Relaxed structures: Bi2GeO5

In Bi2GeO5, every Ge atom was replaced by Sn or Pb. Each began in the structure of Bi2GeO5, and the atoms and the lattice relaxed within its symmetry.

Bi2PbO5 (Cmc21), relaxed in PBEsol (VASP):
{"group": "Cmc2_1", "cell": {"a": 17.049, "b": 5.369, "c": 5.302}, "sites": [["Bi", "8b", 0.1734, 0.2334, 0.0342], ["O", "4a", 0, 0.3282, 0.1153], ["O", "8b", 0.1143, 0.1927, 0.5854], ["O", "8b", 0.2493, 0.0019, 0.294], ["Pb", "4a", 0, 0.2801, 0.5203]]}

Bi2PbO5 (Cmc21), held on the lattice of Bi2GeO5, relaxed in r2SCAN (VASP):
{"group": "Cmc2_1", "cell": {"a": 15.732, "b": 5.521, "c": 5.4}, "sites": [["Bi", "8b", 0.173, 0.2272, 0.0333], ["O", "4a", 0, 0.3365, 0.1121], ["O", "8b", 0.1181, 0.1851, 0.5918], ["O", "8b", 0.2465, 0.4985, 0.7969], ["Pb", "4a", 0, 0.2883, 0.5066]]}

Bi2PbO5 (Cmc21), held on the lattice of Bi2GeO5, relaxed in PBEsol (VASP):
{"group": "Cmc2_1", "cell": {"a": 15.652, "b": 5.504, "c": 5.353}, "sites": [["Bi", "8b", 0.1722, 0.2292, 0.0375], ["O", "4a", 0, 0.3327, 0.1076], ["O", "8b", 0.1196, 0.1885, 0.5884], ["O", "8b", 0.246, 0.4996, 0.7977], ["Pb", "4a", 0, 0.288, 0.508]]}
